Relaxed structures: In3GaPSb3

One point defect at a time was put into In3GaPSb3: Sb-on-P antisite; Sb vacancy (site 2 of 3). The perfect cell has 32 atoms. Its lattice was held, and the atoms relaxed.

A neutral Sb-on-P antisite in In3GaPSb3 (Pmm2), 32-atom cell, relaxed in PBE (VASP):
{"group": "Fmm2", "cell": {"a": 9.037, "b": 17.952, "c": 25.415}, "sites": [["Ga", "8c", 0, 0.1242, 0.6333], ["Ga", "8c", 0, 0.1369, 0.1302], ["In", "8b", 0.25, 0.25, 0.0051], ["In", "8b", 0.25, 0.25, 0.2369], ["In", "8c", 0, 0.1232, 0.3718], ["In", "8c", 0, 0.1269, 0.8729], ["In", "8d", 0.2339, 0, 0.7403], ["In", "8d", 0.2467, 0, 0.0076], ["P", "4a", 0, 0, 0.6808], ["P", "8c", 0, 0.2458, 0.682], ["Sb", "4a", 0, 0, 0.1809], ["Sb", "4a", 0, 0, 0.4414], ["Sb", "4a", 0, 0, 0.9392], ["Sb", "8c", 0, 0.2485, 0.4392], ["Sb", "16e", 0.2479, 0.126, 0.8059], ["Sb", "16e", 0.2485, 0.1269, 0.5738]]}

A neutral Sb vacancy (site 2 of 3) in In3GaPSb3 (Pmm2), 32-atom cell, relaxed in PBE (VASP):
{"group": "Fmm2", "cell": {"a": 9.037, "b": 17.952, "c": 25.415}, "sites": [["Ga", "8c", 0, 0.1236, 0.6359], ["Ga", "8c", 0, 0.1245, 0.1333], ["In", "8b", 0.25, 0.25, 0.0019], ["In", "8b", 0.25, 0.25, 0.2381], ["In", "8c", 0, 0.0859, 0.8771], ["In", "8c", 0, 0.1366, 0.3685], ["In", "8d", 0.2234, 0, 0.5118], ["In", "8d", 0.2426, 0, 0.237], ["P", "4a", 0, 0, 0.1792], ["P", "4a", 0, 0, 0.6836], ["P", "8c", 0, 0.2467, 0.1824], ["Sb", "4a", 0, 0, 0.4325], ["Sb", "8c", 0, 0.231, 0.935], ["Sb", "16e", 0.241, 0.1239, 0.8063], ["Sb", "16e", 0.2483, 0.1286, 0.5744]]}
